Relaxed structures: TiTa2VC3

In TiTa2VC3, every Ti atom was replaced by Nb, Hf or W. Each began in the structure of TiTa2VC3, and the atoms and the lattice relaxed within its symmetry.

TiTa2VC3 (R3m), relaxed in PBEsol (Quantum ESPRESSO):
{"group": "R3m", "cell": {"a": 3.054, "c": 29.462}, "sites": [["C", "3a", 0, 0, 0.0848], ["C", "3a", 0, 0, 0.5083], ["C", "3a", 0, 0, 0.9925], ["Ta", "3a", 0, 0, 0.3724], ["Ta", "3a", 0, 0, 0.7962], ["Ti", "3a", 0, 0, 0.6223], ["V", "3a", 0, 0, 0.2084]]}

NbTa2VC3 (R3m), relaxed in r2SCAN (VASP):
{"group": "R3m", "cell": {"a": 3.092, "c": 29.896}, "sites": [["C", "3a", 0, 0, 0.0854], ["C", "3a", 0, 0, 0.5073], ["C", "3a", 0, 0, 0.9939], ["Nb", "3a", 0, 0, 0.6208], ["Ta", "3a", 0, 0, 0.3728], ["Ta", "3a", 0, 0, 0.7968], ["V", "3a", 0, 0, 0.208]]}

NbTa2VC3 (R3m), relaxed in PBEsol (Quantum ESPRESSO):
{"group": "R3m", "cell": {"a": 3.072, "c": 29.643}, "sites": [["C", "3a", 0, 0, 0.006], ["C", "3a", 0, 0, 0.4923], ["C", "3a", 0, 0, 0.9147], ["Nb", "3a", 0, 0, 0.3794], ["Ta", "3a", 0, 0, 0.2032], ["Ta", "3a", 0, 0, 0.6272], ["V", "3a", 0, 0, 0.7921]]}

HfTa2VC3 (R3m), relaxed in PBEsol (Quantum ESPRESSO):
{"group": "R3m", "cell": {"a": 3.111, "c": 29.805}, "sites": [["C", "3a", 0, 0, 0.0036], ["C", "3a", 0, 0, 0.4932], ["C", "3a", 0, 0, 0.9143], ["Hf", "3a", 0, 0, 0.3793], ["Ta", "3a", 0, 0, 0.2044], ["Ta", "3a", 0, 0, 0.6255], ["V", "3a", 0, 0, 0.7946]]}

WTa2VC3 (R3m), relaxed in PBEsol (Quantum ESPRESSO):
{"group": "R3m", "cell": {"a": 3.042, "c": 29.367}, "sites": [["C", "3a", 0, 0, 0.0852], ["C", "3a", 0, 0, 0.5088], ["C", "3a", 0, 0, 0.9919], ["Ta", "3a", 0, 0, 0.3719], ["Ta", "3a", 0, 0, 0.7971], ["V", "3a", 0, 0, 0.2101], ["W", "3a", 0, 0, 0.62]]}
